Relaxed structures: CuAlS2

The amount of Hg in CuAlS2 was varied, by putting it in place of one Cu atom in cells of 64, 40 and 16 atoms. In each cell the atoms and the lattice relaxed.

CuAlS2 (I-42d), relaxed in LDA (VASP):
{"group": "I-42d", "cell": {"a": 5.213, "c": 10.399}, "sites": [["Al", "4b", 0, 0, 0.5], ["Cu", "4a", 0, 0, 0], ["S", "8d", 0.2497, 0.75, 0.625]]}

CuAlS2 (I-42d), relaxed in LAK (VASP):
{"group": "I-42d", "cell": {"a": 5.38, "c": 10.508}, "sites": [["Al", "4b", 0, 0, 0.5], ["Cu", "4a", 0, 0, 0], ["S", "8d", 0.2359, 0.75, 0.625]]}

Hg substituting for Cu in CuAlS2 (I-42d), 6.25% Hg, spin-polarized, relaxed in r2SCAN (our DFT code):
{"group": "I-4", "cell": {"a": 10.676, "c": 20.992}, "sites": [["Al", "2c", 0, 0.5, 0.25], ["Al", "2d", 0, 0.5, 0.75], ["Al", "4e", 0, 0, 0.2492], ["Al", "8g", 0.0004, 0.2488, 0.6257], ["Al", "8g", 0.0013, 0.744, 0.1266], ["Al", "8g", 0.2438, 0.2443, 0.4995], ["Cu", "2b", 0, 0, 0.5], ["Cu", "4f", 0, 0.5, 0.5001], ["Cu", "8g", 0.0022, 0.7512, 0.3749], ["Cu", "8g", 0.0053, 0.7438, 0.8722], ["Cu", "8g", 0.2485, 0.2493, 0.25], ["Hg", "2a", 0, 0, 0], ["S", "8g", 0.1191, 0.6263, 0.6886], ["S", "8g", 0.1197, 0.1264, 0.1867], ["S", "8g", 0.1208, 0.8757, 0.5634], ["S", "8g", 0.1209, 0.3768, 0.3116], ["S", "8g", 0.1213, 0.1254, 0.6887], ["S", "8g", 0.124, 0.3695, 0.5624], ["S", "8g", 0.1253, 0.3712, 0.0619], ["S", "8g", 0.1463, 0.8535, 0.0727]]}

Hg substituting for Cu in CuAlS2 (I-42d), 6.25% Hg, spin-polarized, relaxed in PBEsol (our DFT code):
{"group": "I-4", "cell": {"a": 10.584, "c": 20.982}, "sites": [["Al", "2c", 0, 0.5, 0.25], ["Al", "2d", 0, 0.5, 0.75], ["Al", "4e", 0, 0, 0.2495], ["Al", "8g", 0.0001, 0.7509, 0.6256], ["Al", "8g", 0.0009, 0.7441, 0.1267], ["Al", "8g", 0.2439, 0.2446, 0.4997], ["Cu", "2b", 0, 0, 0.5], ["Cu", "4f", 0, 0.5, 0.5], ["Cu", "8g", 0.0023, 0.7511, 0.3749], ["Cu", "8g", 0.0056, 0.7435, 0.872], ["Cu", "8g", 0.2486, 0.2497, 0.25], ["Hg", "2a", 0, 0, 0], ["S", "8g", 0.1211, 0.374, 0.3117], ["S", "8g", 0.1215, 0.8781, 0.5634], ["S", "8g", 0.1222, 0.6263, 0.6887], ["S", "8g", 0.1226, 0.1264, 0.187], ["S", "8g", 0.1238, 0.3725, 0.5624], ["S", "8g", 0.1239, 0.1256, 0.6885], ["S", "8g", 0.1253, 0.374, 0.062], ["S", "8g", 0.1427, 0.1455, 0.9277]]}

Hg substituting for Cu in CuAlS2 (I-42d), 6.25% Hg, spin-polarized, relaxed in HSE06 (our DFT code):
{"group": "I-4", "cell": {"a": 10.769, "c": 20.977}, "sites": [["Al", "2c", 0, 0.5, 0.25], ["Al", "2d", 0, 0.5, 0.75], ["Al", "4e", 0, 0, 0.2492], ["Al", "8g", 0.0003, 0.2488, 0.6257], ["Al", "8g", 0.0012, 0.7443, 0.1265], ["Al", "8g", 0.2439, 0.2443, 0.4995], ["Cu", "2b", 0, 0, 0.5], ["Cu", "4f", 0, 0.5, 0.5002], ["Cu", "8g", 0.0019, 0.7511, 0.3749], ["Cu", "8g", 0.0051, 0.7445, 0.8724], ["Cu", "8g", 0.2487, 0.2494, 0.2501], ["Hg", "2a", 0, 0, 0], ["S", "8g", 0.117, 0.6262, 0.6884], ["S", "8g", 0.1173, 0.1264, 0.1868], ["S", "8g", 0.1188, 0.1253, 0.6887], ["S", "8g", 0.1206, 0.6211, 0.1883], ["S", "8g", 0.1206, 0.8733, 0.5633], ["S", "8g", 0.124, 0.367, 0.5624], ["S", "8g", 0.1253, 0.3688, 0.0619], ["S", "8g", 0.1449, 0.8521, 0.0721]]}

Hg substituting for Cu in CuAlS2 (I-42d), 10% Hg, spin-polarized, relaxed in r2SCAN (our DFT code):
{"group": "I-4", "cell": {"a": 11.98, "c": 10.524}, "sites": [["Al", "2a", 0, 0, 0], ["Al", "2c", 0, 0.5, 0.25], ["Al", "8g", 0.0978, 0.1949, 0.7507], ["Al", "8g", 0.1005, 0.7052, 0.4947], ["Cu", "2b", 0, 0, 0.5], ["Cu", "8g", 0.0995, 0.7058, 0.0091], ["Cu", "8g", 0.1037, 0.2015, 0.2475], ["Hg", "2d", 0, 0.5, 0.75], ["S", "8g", 0.0479, 0.8501, 0.3695], ["S", "8g", 0.0483, 0.8512, 0.8776], ["S", "8g", 0.0534, 0.3544, 0.125], ["S", "8g", 0.0581, 0.3248, 0.6034], ["S", "8g", 0.2429, 0.2543, 0.8718]]}

Hg substituting for Cu in CuAlS2 (I-42d), 10% Hg, spin-polarized, relaxed in PBEsol (our DFT code):
{"group": "I-4", "cell": {"a": 11.872, "c": 10.521}, "sites": [["Al", "2a", 0, 0, 0], ["Al", "2c", 0, 0.5, 0.25], ["Al", "8g", 0.0972, 0.1951, 0.7505], ["Al", "8g", 0.1012, 0.7052, 0.4946], ["Cu", "2b", 0, 0, 0.5], ["Cu", "8g", 0.0992, 0.7064, 0.0095], ["Cu", "8g", 0.1034, 0.2014, 0.2482], ["Hg", "2d", 0, 0.5, 0.75], ["S", "8g", 0.046, 0.8515, 0.3701], ["S", "8g", 0.0509, 0.8503, 0.8775], ["S", "8g", 0.0523, 0.3519, 0.1254], ["S", "8g", 0.059, 0.3276, 0.6033], ["S", "8g", 0.245, 0.2528, 0.8714]]}

Hg substituting for Cu in CuAlS2 (I-42d), 10% Hg, spin-polarized, relaxed in HSE06 (our DFT code):
{"group": "I-4", "cell": {"a": 12.089, "c": 10.506}, "sites": [["Al", "2a", 0, 0, 0], ["Al", "2c", 0, 0.5, 0.25], ["Al", "8g", 0.0981, 0.195, 0.7509], ["Al", "8g", 0.1003, 0.705, 0.4951], ["Cu", "2b", 0, 0, 0.5], ["Cu", "8g", 0.0989, 0.7052, 0.0081], ["Cu", "8g", 0.1036, 0.202, 0.2482], ["Hg", "2d", 0, 0.5, 0.75], ["S", "8g", 0.0463, 0.8524, 0.8772], ["S", "8g", 0.05, 0.8489, 0.3696], ["S", "8g", 0.0545, 0.3564, 0.125], ["S", "8g", 0.0565, 0.3241, 0.6048], ["S", "8g", 0.2413, 0.2548, 0.8726]]}

Hg substituting for Cu in CuAlS2 (I-42d), 25% Hg, relaxed in r2SCAN (our DFT code):
16
Lattice="-2.7155 2.7207 -5.2598 2.7155 -2.7207 -5.2598 -5.5054 -5.5153 0" pbc="T T T"
Al -2.703 -2.71 -10.51
Cu -0.019 -2.739 -7.875
Al -2.771 -5.497 -7.832
S -1.402 -1.303 -6.607
S -4.017 -4.315 -6.354
Cu -2.8 -2.631 -5.268
Al -0.049 -0.048 -5.25
Cu -2.668 2.594 -5.268
S -1.187 -3.881 -4.149
S 1.15 -1.597 -4.149
S -6.78 -4.176 -3.888
S -4.194 -1.377 -3.888
Hg -2.771 -5.497 -2.775
Al -0.019 -2.739 -2.644
S -1.351 -1.455 -1.347
S -4.241 -3.958 -1.094

Hg substituting for Cu in CuAlS2 (I-42d), 25% Hg, relaxed in PBEsol (our DFT code):
16
Lattice="-2.682 2.6899 -5.2772 2.682 -2.6899 -5.2772 -5.4364 -5.4517 0" pbc="T T T"
Al -2.664 -2.677 -10.542
Al -2.736 -5.434 -7.865
Cu -0.018 -2.708 -7.898
S -1.384 -1.328 -6.627
S -3.972 -4.23 -6.383
Cu -2.773 -2.592 -5.291
Al -0.055 -0.049 -5.265
Cu -2.627 2.556 -5.291
S -1.206 -3.831 -4.16
S 1.17 -1.585 -4.16
S -6.733 -4.131 -3.897
S -4.104 -1.356 -3.897
Hg -2.736 -5.434 -2.784
Al -0.018 -2.708 -2.643
S -1.334 -1.398 -1.35
S -4.183 -3.948 -1.105

Hg substituting for Cu in CuAlS2 (I-42d), 25% Hg, relaxed in LDA (VASP):
16
Lattice="-2.6623 2.6668 -5.2446 2.6623 -2.6668 -5.2446 -5.3935 -5.4022 0" pbc="T T T"
Al -2.643 -2.655 -10.48
Cu -0.017 -2.684 -7.852
Al -2.679 -0.017 -7.866
Al -2.714 -5.385 -7.825
S -1.37 -1.325 -6.587
S -3.932 -4.186 -6.343
Cu -2.745 -2.571 -5.257
Cu -2.614 2.537 -5.257
Al -0.054 -0.047 -5.235
S -1.199 -3.798 -4.131
S 1.165 -1.57 -4.131
S -6.69 -4.093 -3.877
S -4.062 -1.343 -3.877
Hg -2.714 -5.385 -2.755
S -1.327 -1.376 -1.342
S -4.158 -3.918 -1.098

Hg substituting for Cu in CuAlS2 (I-42d), 25% Hg, relaxed in HSE06 (our DFT code):
16
Lattice="-2.7406 2.7464 -5.2493 2.7406 -2.7464 -5.2493 -5.551 -5.562 0" pbc="T T T"
Al -2.732 -2.734 -10.488
Cu -0.017 -2.764 -7.852
Al -2.793 -5.545 -7.823
S -1.411 -1.286 -6.587
S -4.064 -4.371 -6.363
Cu -2.824 -2.66 -5.255
Cu -2.692 2.625 -5.255
Al -0.044 -0.047 -5.239
S -1.183 -3.932 -4.126
S 1.148 -1.595 -4.126
S -6.807 -4.21 -3.883
S -4.26 -1.387 -3.883
Hg -2.793 -5.545 -2.772
Al -0.017 -2.764 -2.635
S -1.364 -1.495 -1.338
S -4.263 -3.972 -1.113
